Relaxed structures: GaVSe4

In GaVSe4, a fraction x of the Ga atoms was replaced by Al. Every composition used one cell of 12 atoms with 2 of these sites, and the atoms and the lattice relaxed.

GaVSe4 (C2), relaxed in PBEsol:
{"group": "C2", "cell": {"a": 7.693, "b": 10.175, "c": 5.438, "beta": 134.97}, "sites": [["Ga", "2b", 0, 0.2501, 0.5], ["Se", "4c", 0.2352, 0.8798, 0.4988], ["Se", "4c", 0.2368, 0.6202, 0.9719], ["V", "2a", 0, 0.9999, 0]]}

AlVSe4 (C2), relaxed in PBEsol:
{"group": "C2", "cell": {"a": 7.723, "b": 10.13, "c": 5.461, "beta": 134.98}, "sites": [["Al", "2b", 0, 0.25, 0.5], ["Se", "4c", 0.2356, 0.8785, 0.4957], ["Se", "4c", 0.2401, 0.6215, 0.9758], ["V", "2a", 0, 0.9999, 0]]}
